Trigonal TlGaBi2 from first principles

This crystal was modelled from InGaBi2 (P3m1; itself made from GaN by substitution) by replacing In by Tl.

Method
We optimised the atoms and lattice with plane-wave PBE in VASP, keeping the symmetry. For comparison we relaxed it with the machine-learned potential PET-OMat-S.

Computing times, on virtual CPUs of a shared server
Method | k-points | One run
PBE (VASP) | 9×9×5 | 2.2 min on 1 CPU
SCAN (VASP) | 9×9×5 | 5 min on 2 CPUs
PET-OMat-S | n/a | under 1 s on 1 CPU
One run is the wall time to compute the 4-atom cell from scratch, at fixed geometry with those k-points, plus any analysis of its bands, orbitals and charges, which differs between methods.

The density of states is a broadened average over interpolated bands, and can be 20% or more from the value at the Fermi level itself. The Fermi velocity is from interpolated bands, which at times puts it 10 to 20% too low.

Structure
The crystal is trigonal (P3m1). Its primitive cell in JSON:
{"lattice_angstrom": [[4.732, 0.0, 0.0], [-2.366, 4.098, 0.0], [0.0, 0.0, 7.8537]], "species": ["Ga", "Tl", "Bi", "Bi"], "fractional": [[0.6667, 0.3333, 0.9984], [0.0, 0.0, 0.5054], [0.0, 0.0, 0.8908], [0.6667, 0.3333, 0.3554]]}

Properties
Property | PBE | PET-OMat-S
Formation energy (eV/atom) | 0.150 | 0.149
Volume per atom (Å³) | 38.07 | 38.39
Bulk modulus (GPa) | n/a | 30
Density of states at E_F (states/eV per atom) | 0.22 | n/a
Mean Fermi velocity (10⁵ m/s) | 3.2 | n/a

It has no band gap in PBE. With 12×12×6 k-points in place of 9×9×5, PBE gives a mean Fermi velocity of 3.5 × 10⁵ m/s.

Stability
At 0 K, PET-OMat-S finds no imaginary vibration in a supercell of 32 atoms. In PBE it is unstable against its elements.